Relaxed structures: Hf4Ru5Zn

Hydrostatic pressure was applied to Hf4Ru5Zn. The atoms and the lattice relaxed at each pressure.

Hf4Ru5Zn (P4/mmm), relaxed in PBEsol:
{"group": "P4/mmm", "cell": {"a": 3.197, "c": 15.52}, "sites": [["Hf", "2g", 0, 0, 0.1046], ["Hf", "2g", 0, 0, 0.3137], ["Ru", "1c", 0.5, 0.5, 0], ["Ru", "2h", 0.5, 0.5, 0.205], ["Ru", "2h", 0.5, 0.5, 0.4099], ["Zn", "1b", 0, 0, 0.5]]}

Hf4Ru5Zn (P4/mmm), relaxed in HSE06:
{"group": "P4/mmm", "cell": {"a": 3.213, "c": 15.653}, "sites": [["Hf", "2g", 0, 0, 0.1043], ["Hf", "2g", 0, 0, 0.3129], ["Ru", "1c", 0.5, 0.5, 0], ["Ru", "2h", 0.5, 0.5, 0.2042], ["Ru", "2h", 0.5, 0.5, 0.408], ["Zn", "1b", 0, 0, 0.5]]}

Hf4Ru5Zn (P4/mmm), at 5 GPa, relaxed in r2SCAN:
{"group": "P4/mmm", "cell": {"a": 3.191, "c": 15.501}, "sites": [["Hf", "2g", 0, 0, 0.1046], ["Hf", "2g", 0, 0, 0.3137], ["Ru", "1c", 0.5, 0.5, 0], ["Ru", "2h", 0.5, 0.5, 0.205], ["Ru", "2h", 0.5, 0.5, 0.4099], ["Zn", "1b", 0, 0, 0.5]]}

Hf4Ru5Zn (P4/mmm), at 5 GPa, relaxed in PBEsol:
{"group": "P4/mmm", "cell": {"a": 3.172, "c": 15.405}, "sites": [["Hf", "2g", 0, 0, 0.1046], ["Hf", "2g", 0, 0, 0.3138], ["Ru", "1c", 0.5, 0.5, 0], ["Ru", "2h", 0.5, 0.5, 0.2052], ["Ru", "2h", 0.5, 0.5, 0.4101], ["Zn", "1b", 0, 0, 0.5]]}

Hf4Ru5Zn (P4/mmm), at 5 GPa, relaxed in HSE06:
{"group": "P4/mmm", "cell": {"a": 3.189, "c": 15.527}, "sites": [["Hf", "2g", 0, 0, 0.1044], ["Hf", "2g", 0, 0, 0.3131], ["Ru", "1c", 0.5, 0.5, 0], ["Ru", "2h", 0.5, 0.5, 0.2045], ["Ru", "2h", 0.5, 0.5, 0.4085], ["Zn", "1b", 0, 0, 0.5]]}

Hf4Ru5Zn (P4/mmm), at 10 GPa, relaxed in r2SCAN:
{"group": "P4/mmm", "cell": {"a": 3.169, "c": 15.392}, "sites": [["Hf", "2g", 0, 0, 0.1046], ["Hf", "2g", 0, 0, 0.3138], ["Ru", "1c", 0.5, 0.5, 0], ["Ru", "2h", 0.5, 0.5, 0.2052], ["Ru", "2h", 0.5, 0.5, 0.4102], ["Zn", "1b", 0, 0, 0.5]]}

Hf4Ru5Zn (P4/mmm), at 10 GPa, relaxed in PBEsol:
{"group": "P4/mmm", "cell": {"a": 3.151, "c": 15.302}, "sites": [["Hf", "2g", 0, 0, 0.1046], ["Hf", "2g", 0, 0, 0.3138], ["Ru", "1c", 0.5, 0.5, 0], ["Ru", "2h", 0.5, 0.5, 0.2053], ["Ru", "2h", 0.5, 0.5, 0.4103], ["Zn", "1b", 0, 0, 0.5]]}

Hf4Ru5Zn (P4/mmm), at 10 GPa, relaxed in HSE06:
{"group": "P4/mmm", "cell": {"a": 3.167, "c": 15.414}, "sites": [["Hf", "2g", 0, 0, 0.1045], ["Hf", "2g", 0, 0, 0.3133], ["Ru", "1c", 0.5, 0.5, 0], ["Ru", "2h", 0.5, 0.5, 0.2047], ["Ru", "2h", 0.5, 0.5, 0.409], ["Zn", "1b", 0, 0, 0.5]]}

Hf4Ru5Zn (P4/mmm), at 15 GPa, relaxed in r2SCAN:
{"group": "P4/mmm", "cell": {"a": 3.149, "c": 15.296}, "sites": [["Hf", "2g", 0, 0, 0.1046], ["Hf", "2g", 0, 0, 0.3138], ["Ru", "1c", 0.5, 0.5, 0], ["Ru", "2h", 0.5, 0.5, 0.2053], ["Ru", "2h", 0.5, 0.5, 0.4103], ["Zn", "1b", 0, 0, 0.5]]}

Hf4Ru5Zn (P4/mmm), at 15 GPa, relaxed in PBEsol:
{"group": "P4/mmm", "cell": {"a": 3.131, "c": 15.208}, "sites": [["Hf", "2g", 0, 0, 0.1046], ["Hf", "2g", 0, 0, 0.3137], ["Ru", "1c", 0.5, 0.5, 0], ["Ru", "2h", 0.5, 0.5, 0.2054], ["Ru", "2h", 0.5, 0.5, 0.4104], ["Zn", "1b", 0, 0, 0.5]]}

Hf4Ru5Zn (P4/mmm), at 15 GPa, relaxed in HSE06:
{"group": "P4/mmm", "cell": {"a": 3.147, "c": 15.31}, "sites": [["Hf", "2g", 0, 0, 0.1045], ["Hf", "2g", 0, 0, 0.3135], ["Ru", "1c", 0.5, 0.5, 0], ["Ru", "2h", 0.5, 0.5, 0.2048], ["Ru", "2h", 0.5, 0.5, 0.4093], ["Zn", "1b", 0, 0, 0.5]]}
